Crystal record: Hf6GaAs2 (P3)

This crystal was derived from Hf6GeAs2 (P-62m) by rearranging the Ge and As atoms into a pattern of space group P3, then replacing Ge by Ga.

How was it computed?
We optimised the atoms and lattice with plane-wave r2SCAN in VASP, keeping the symmetry. For comparison we relaxed it with PBEsol (VASP) and the machine-learned potential MACE-MPA-0.

Computing times, on virtual CPUs of a shared Intel Xeon server
Method | k-points | One run
r2SCAN (VASP) | 5×5×4 | 2.9 min on 8 CPUs
PBEsol (VASP) | 5×5×4 | 2.4 min on 6 CPUs
HSE06 (VASP) | 3×3×3 | 34 min on 16 CPUs
MACE-MPA-0 | n/a | under 1 s on 1 CPU
One run is the wall time to compute the 18-atom cell from scratch, at fixed geometry with those k-points, plus any analysis of its bands, orbitals and charges, which differs between methods.

The density of states is a broadened average over interpolated bands, and can be 20% or more from the value at the Fermi level itself.

What does the calculation predict?
Property | Method and value
Formation energy (eV/atom) | r2SCAN gives −0.756, PBEsol gives −0.723, MACE-MPA-0 gives −0.654
Volume per atom (Å³) | r2SCAN gives 19.19, PBEsol gives 18.82, MACE-MPA-0 gives 19.12
Bulk modulus (GPa) | MACE-MPA-0 gives 137
Density of states within 0.4 eV of E_F (states/eV per atom) | r2SCAN gives 0.35, PBEsol gives 0.41

It has no band gap in r2SCAN, and the states at the Fermi level are mainly Hf d.

What is known of its stability?
At 0 K, MACE-MPA-0 finds no imaginary vibration at the zone centre.

Where are the atoms?
The crystal is trigonal (P3). Its primitive cell in extended XYZ format, in Å:
18
Lattice="7.281 0 0 -3.6405 6.3055 0 0 0 7.5222" pbc="T T T"
Ga 0 0 0.003
Ga 0 4.204 1.874
As 0 0 3.752
As 0 4.204 5.655
As 3.641 2.102 1.874
As 3.641 2.102 5.65
Hf 2.956 0.005 0.004
Hf 2.96 0.007 3.759
Hf 2.167 3.742 0.004
Hf 2.166 3.738 3.759
Hf 5.798 2.558 0.004
Hf 5.795 2.56 3.759
Hf 1.777 6.289 1.883
Hf 5.431 0 5.637
Hf 0.917 1.623 1.883
Hf 0.925 1.602 5.637
Hf -2.694 4.7 1.883
Hf 4.565 4.703 5.637